Computed properties of Mg3CdGe2Si2N8 (P1)

This crystal was built from Zn2GeSiN4 (P21; itself made from ZnSiN2 by substitution) by replacing 75% of the Zn by Mg in an ordered pattern, then replacing Zn by Cd.

Structure relaxed by r2SCAN in the program VASP. Also run on that structure: the hybrid HSE06@PBE (GPAW). Relaxed separately: PBEsol (VASP).

Computing times, on virtual CPUs of a shared server
Method | k-points | One run
r2SCAN (VASP) | 5×6×4 | not given
PBEsol (VASP) | 5×6×4 | not given
mBJ (VASP) | 5×6×4 | not given
HSE06@PBE (GPAW) | 3×3×3 | 4.3 min on 4 CPUs
One run is the wall time to compute the 16-atom cell from scratch, at fixed geometry with those k-points, plus any analysis of its bands, orbitals and charges, which differs between methods.

The HSE06@PBE k-mesh misses a band edge, which was reached by a step of 0.27 eV along the r2SCAN bands.

Triclinic, P1 (No. 1), with a = 5.147 Å, b = 5.428 Å, c = 6.592 Å, α = 89.8°, β = 89.9°, γ = 89.9°
N (0.131, 0.442, 0.109), (0.635, 0.570, 0.904), (0.659, 0.027, 0.592), (0.157, 0.948, 0.408), (0.064, 0.382, 0.644), (0.598, 0.625, 0.341), (0.589, 0.098, 0.156), (0.092, 0.906, 0.845)
Si (0.996, 0.065, 0.622), (0.497, 0.929, 0.375)
Mg (0.004, 0.081, 0.129), (0.503, 0.922, 0.874), (0.000, 0.591, 0.380)
Cd (0.497, 0.413, 0.618)
Ge (0.491, 0.428, 0.129), (0.992, 0.574, 0.874)

Band gap (eV): r2SCAN gives 2.94, HSE06@PBE gives 3.74, PBEsol gives 2.45
Formation energy (eV/atom): r2SCAN gives −0.920, PBEsol gives −0.853
Volume per atom (Å³): r2SCAN gives 11.51, PBEsol gives 11.53
Harmonic-mean electron mass (m_e): r2SCAN gives 0.298, PBEsol gives 0.285

In r2SCAN the gap is indirect; the valence edge is mainly N p. Local-orbital PBE in the program CP2K has no result, as it failed a test of convergence.

At 0 K, the machine-learned potential PET-OMat-S finds no imaginary vibration in a supercell of 64 atoms.